Relaxed structures: Ti15AgC16

A second Ag atom was put on Ti sites at different distances from the first, in Ag-doped TiC. All runs used one cell of 32 atoms, in which the atoms and the lattice relaxed.

Ti15AgC16 (Im-3m), relaxed in r2SCAN:
{"group": "Im-3m", "cell": {"a": 8.689}, "sites": [["Ag", "2a", 0, 0, 0], ["C", "8c", 0.25, 0.25, 0.25], ["C", "12d", 0, 0.25, 0.5], ["C", "12e", 0, 0, 0.2595], ["Ti", "6b", 0, 0, 0.5], ["Ti", "24h", 0, 0.2501, 0.2501]]}

Ti15AgC16 (Im-3m), relaxed in PBEsol:
{"group": "Im-3m", "cell": {"a": 8.618}, "sites": [["Ag", "2a", 0, 0, 0], ["C", "8c", 0.25, 0.25, 0.25], ["C", "12d", 0, 0.25, 0.5], ["C", "12e", 0, 0, 0.259], ["Ti", "6b", 0, 0, 0.5], ["Ti", "24h", 0, 0.2502, 0.2502]]}

Ti7AgC8 (Fmmm), close pair, relaxed in r2SCAN:
{"group": "Fmmm", "cell": {"a": 8.726, "b": 12.316, "c": 12.357}, "sites": [["Ag", "8i", 0, 0, 0.3736], ["C", "8h", 0, 0.1255, 0], ["C", "8h", 0, 0.1349, 0.5], ["C", "16j", 0.25, 0.25, 0.1251], ["C", "16m", 0, 0.1303, 0.2452], ["C", "16n", 0.2397, 0, 0.1248], ["Ti", "8i", 0, 0, 0.1246], ["Ti", "16k", 0.25, 0.1249, 0.25], ["Ti", "16m", 0, 0.2498, 0.3746], ["Ti", "16o", 0.2499, 0.1251, 0.5]]}

Ti7AgC8 (Fmmm), close pair, relaxed in PBEsol:
{"group": "Fmmm", "cell": {"a": 8.651, "b": 12.209, "c": 12.259}, "sites": [["Ag", "8i", 0, 0, 0.3735], ["C", "8h", 0, 0.1256, 0], ["C", "8h", 0, 0.1337, 0.5], ["C", "16j", 0.25, 0.25, 0.1251], ["C", "16m", 0, 0.13, 0.2454], ["C", "16n", 0.2404, 0, 0.1247], ["Ti", "8i", 0, 0, 0.1245], ["Ti", "16k", 0.25, 0.125, 0.25], ["Ti", "16m", 0, 0.2496, 0.3746], ["Ti", "16o", 0.2497, 0.1252, 0]]}

Ti7AgC8 (P4/mmm), far pair, relaxed in r2SCAN:
{"group": "P4/mmm", "cell": {"a": 6.155, "c": 4.377}, "sites": [["Ag", "1a", 0, 0, 0], ["C", "1b", 0, 0, 0.5], ["C", "1d", 0.5, 0.5, 0.5], ["C", "2e", 0, 0.5, 0.5], ["C", "4j", 0.2584, 0.2584, 0], ["Ti", "1c", 0.5, 0.5, 0], ["Ti", "2f", 0, 0.5, 0], ["Ti", "4k", 0.2498, 0.2498, 0.5]]}

Ti7AgC8 (P4/mmm), far pair, relaxed in PBEsol:
{"group": "P4/mmm", "cell": {"a": 6.103, "c": 4.344}, "sites": [["Ag", "1a", 0, 0, 0], ["C", "1b", 0, 0, 0.5], ["C", "1d", 0.5, 0.5, 0.5], ["C", "2e", 0, 0.5, 0.5], ["C", "4j", 0.2579, 0.2579, 0], ["Ti", "1c", 0.5, 0.5, 0], ["Ti", "2f", 0, 0.5, 0], ["Ti", "4k", 0.2499, 0.2499, 0.5]]}
